Relaxed structures: Rb2CaCdF6

In Rb2CaCdF6, every Cd atom was replaced by Mg or Zn. Each began in the structure of Rb2CaCdF6, and the atoms and the lattice relaxed within its symmetry.

Rb2CaCdF6 (Fm-3m), relaxed in r2SCAN+D3(BJ) (our DFT code):
{"group": "Fm-3m", "cell": {"a": 8.83}, "sites": [["Ca", "4a", 0, 0, 0], ["Cd", "4b", 0, 0, 0.5], ["F", "24e", 0, 0, 0.2502], ["Rb", "8c", 0.25, 0.25, 0.25]]}

Rb2CaCdF6 (Fm-3m), relaxed in rev-vdW-DF2 (CP2K):
{"group": "Fm-3m", "cell": {"a": 8.949}, "sites": [["Ca", "4a", 0, 0, 0], ["Cd", "4b", 0, 0, 0.5], ["F", "24e", 0, 0, 0.2496], ["Rb", "8c", 0.25, 0.25, 0.25]]}

Rb2CaMgF6 (Fm-3m), relaxed in rev-vdW-DF2 (CP2K):
{"group": "Fm-3m", "cell": {"a": 8.578}, "sites": [["Ca", "4a", 0, 0, 0], ["F", "24e", 0, 0, 0.2628], ["Mg", "4b", 0, 0, 0.5], ["Rb", "8c", 0.25, 0.25, 0.25]]}

Rb2CaZnF6 (Fm-3m), relaxed in r2SCAN+D3(BJ) (our DFT code):
{"group": "Fm-3m", "cell": {"a": 8.506}, "sites": [["Ca", "4a", 0, 0, 0], ["F", "24e", 0, 0, 0.2611], ["Rb", "8c", 0.25, 0.25, 0.25], ["Zn", "4b", 0, 0, 0.5]]}

Rb2CaZnF6 (Fm-3m), relaxed in rev-vdW-DF2 (CP2K):
{"group": "Fm-3m", "cell": {"a": 8.624}, "sites": [["Ca", "4a", 0, 0, 0], ["F", "24e", 0, 0, 0.2601], ["Rb", "8c", 0.25, 0.25, 0.25], ["Zn", "4b", 0, 0, 0.5]]}

Rb2CaZnF6 (Fm-3m), held on the lattice of Rb2CaCdF6, relaxed in r2SCAN (our DFT code):
{"group": "Fm-3m", "cell": {"a": 8.863}, "sites": [["Ca", "4a", 0, 0, 0], ["F", "24e", 0, 0, 0.2621], ["Rb", "8c", 0.25, 0.25, 0.25], ["Zn", "4b", 0, 0, 0.5]]}

Rb2CaZnF6 (Fm-3m), held on the lattice of Rb2CaCdF6, relaxed in PBEsol (our DFT code):
{"group": "Fm-3m", "cell": {"a": 8.845}, "sites": [["Ca", "4a", 0, 0, 0], ["F", "24e", 0, 0, 0.2613], ["Rb", "8c", 0.25, 0.25, 0.25], ["Zn", "4b", 0, 0, 0.5]]}

Rb2CaZnF6 (Fm-3m), held on the lattice of Rb2CaCdF6, relaxed in r2SCAN+D3(BJ) (our DFT code):
{"group": "Fm-3m", "cell": {"a": 8.83}, "sites": [["Ca", "4a", 0, 0, 0], ["F", "24e", 0, 0, 0.262], ["Rb", "8c", 0.25, 0.25, 0.25], ["Zn", "4b", 0, 0, 0.5]]}

Rb2CaZnF6 (Fm-3m), held on the lattice of Rb2CaCdF6, relaxed in rev-vdW-DF2 (CP2K):
{"group": "Fm-3m", "cell": {"a": 8.95}, "sites": [["Ca", "4a", 0, 0, 0], ["F", "24e", 0, 0, 0.2611], ["Rb", "8c", 0.25, 0.25, 0.25], ["Zn", "4b", 0, 0, 0.5]]}
